Relaxed structures: Al5P2As2Sb

In Al5P2As2Sb, every P atom was replaced by N or Bi. Each began in the structure of Al5P2As2Sb, and the atoms and the lattice relaxed within its symmetry.

Al5N2As2Sb (R3m), relaxed in r2SCAN:
{"group": "R3m", "cell": {"a": 3.689, "c": 46.811}, "sites": [["Al", "3a", 0, 0, 0.009], ["Al", "3a", 0, 0, 0.2056], ["Al", "3a", 0, 0, 0.3924], ["Al", "3a", 0, 0, 0.589], ["Al", "3a", 0, 0, 0.7994], ["As", "3a", 0, 0, 0.1538], ["As", "3a", 0, 0, 0.7475], ["N", "3a", 0, 0, 0.3519], ["N", "3a", 0, 0, 0.5492], ["Sb", "3a", 0, 0, 0.9521]]}

Al5N2As2Sb (R3m), relaxed in PBEsol:
{"group": "R3m", "cell": {"a": 3.633, "c": 47.427}, "sites": [["Al", "3a", 0, 0, 0.201], ["Al", "3a", 0, 0, 0.4124], ["Al", "3a", 0, 0, 0.6079], ["Al", "3a", 0, 0, 0.7944], ["Al", "3a", 0, 0, 0.9897], ["As", "3a", 0, 0, 0.2522], ["As", "3a", 0, 0, 0.8457], ["N", "3a", 0, 0, 0.4517], ["N", "3a", 0, 0, 0.6482], ["Sb", "3a", 0, 0, 0.0468]]}

Al5N2As2Sb (R3m), relaxed in HSE06:
{"group": "R3m", "cell": {"a": 3.683, "c": 46.803}, "sites": [["Al", "3a", 0, 0, 0.0089], ["Al", "3a", 0, 0, 0.2058], ["Al", "3a", 0, 0, 0.3922], ["Al", "3a", 0, 0, 0.5892], ["Al", "3a", 0, 0, 0.7993], ["As", "3a", 0, 0, 0.154], ["As", "3a", 0, 0, 0.7474], ["N", "3a", 0, 0, 0.3518], ["N", "3a", 0, 0, 0.5494], ["Sb", "3a", 0, 0, 0.9521]]}

Al5Bi2As2Sb (R3m), relaxed in PBEsol:
{"group": "R3m", "cell": {"a": 4.268, "c": 52.422}, "sites": [["Al", "3a", 0, 0, 0.0008], ["Al", "3a", 0, 0, 0.1937], ["Al", "3a", 0, 0, 0.4061], ["Al", "3a", 0, 0, 0.599], ["Al", "3a", 0, 0, 0.7999], ["As", "3a", 0, 0, 0.1467], ["As", "3a", 0, 0, 0.7528], ["Bi", "3a", 0, 0, 0.354], ["Bi", "3a", 0, 0, 0.5469], ["Sb", "3a", 0, 0, 0.9501]]}

Al5Bi2As2Sb (R3m), relaxed in HSE06:
{"group": "R3m", "cell": {"a": 4.272, "c": 52.465}, "sites": [["Al", "3a", 0, 0, 0.0008], ["Al", "3a", 0, 0, 0.194], ["Al", "3a", 0, 0, 0.4058], ["Al", "3a", 0, 0, 0.599], ["Al", "3a", 0, 0, 0.7999], ["As", "3a", 0, 0, 0.1469], ["As", "3a", 0, 0, 0.7528], ["Bi", "3a", 0, 0, 0.3537], ["Bi", "3a", 0, 0, 0.547], ["Sb", "3a", 0, 0, 0.9501]]}
